Computed properties of Ge4Sn2S4TeSe (Cm)

This crystal was modelled from Pb2SnS2Se (P3m1; itself made from PbS by substitution) by replacing Pb by Ge, then replacing 50% of the Se by Te in an ordered pattern.

We optimised the atoms and lattice with plane-wave PBEsol, keeping the symmetry. For comparison we relaxed it with the machine-learned potential PET-OMAD-S and r2SCAN.

Computing times, on virtual CPUs of a shared AMD EPYC server
Method | k-points | One run
PBEsol | 6×6×6 | 2.2 min on 1 CPU
r2SCAN | 6×6×6 | 66 s on 2 CPUs
HSEsol | 4×4×4 | 81 s on 4 CPUs
HSE06 | 4×4×4 | 91 s on 4 CPUs
PET-OMAD-S | n/a | under 1 s on 1 CPU
One run is the wall time to compute the 12-atom cell from scratch, at fixed geometry with those k-points, plus any analysis of its bands, orbitals and charges, which differs between methods. Semilocal runs correct the energies, forces and stresses of HSEsol and HSE06 for a coarse k-mesh, and a single run's time leaves them out.

Spin-orbit coupling is left out of the properties listed below, though the crystal holds Te. The formation energy's elemental references include the S8 molecule.

Property | PBEsol | PET-OMAD-S | r2SCAN
Band gap (eV) | n/a | n/a | 0.22
Formation energy (eV/atom) | −0.286 | −0.283 | −0.214
Volume per atom (Å³) | 22.37 | 22.46 | 24.53
Bulk modulus (GPa) | 47 | 42 | 27
Shear modulus (GPa) | 27 | 23 | 17
Debye temperature from elasticity (K) | 266 | 243 | 211

The polar vibrations of monochalcogenides of Ge, Sn or Pb are sensitive to the pseudopotential, the basis and, with a narrow gap or none, the k-mesh. Under one functional, two programs can differ on them by tens of cm⁻¹, and even on whether the cell is stable, so a difference between methods needn't come from the functional. At 0 K, PBEsol finds no imaginary vibration at the zone centre. Its PBEsol energy of mixing from Ge2SnS2Se and Ge2SnS2Te in the P3m1 structure is +3 meV/atom.

The crystal is monoclinic (Cm). Its primitive cell in fractional coordinates:
a, b, c = 3.945, 6.808, 10.756 Å; α, β, γ = 71.31°, 100.57°, 90°
S 0.2522 0.749 0.5043
S 0.7609 0.2404 0.5219
S 0.4051 0.2645 0.8101
S 0.9078 0.7571 0.8156
Te 0.5719 0.7603 0.1437
Se 0.066 0.2662 0.1321
Sn 0.1841 0.4761 0.3681
Sn 0.6783 0.9959 0.3566
Ge 0.9933 0.0183 0.9866
Ge 0.4929 0.494 0.9859
Ge 0.8426 0.4915 0.6851
Ge 0.345 0.9867 0.6899